Relaxed structures: BaY2Zr

In BaY2Zr, every Y atom was replaced by Sc, La, Er or Lu. Each began in the structure of BaY2Zr, and the atoms and the lattice relaxed within its symmetry.

BaSc2Zr (P-6m2), held on the lattice of BaY2Zr, relaxed in PBEsol (VASP):
{"group": "P-6m2", "cell": {"a": 3.53, "c": 11.804}, "sites": [["Ba", "1c", "1/3", "2/3", 0], ["Sc", "2i", "2/3", "1/3", 0.2945], ["Zr", "1b", 0, 0, 0.5]]}
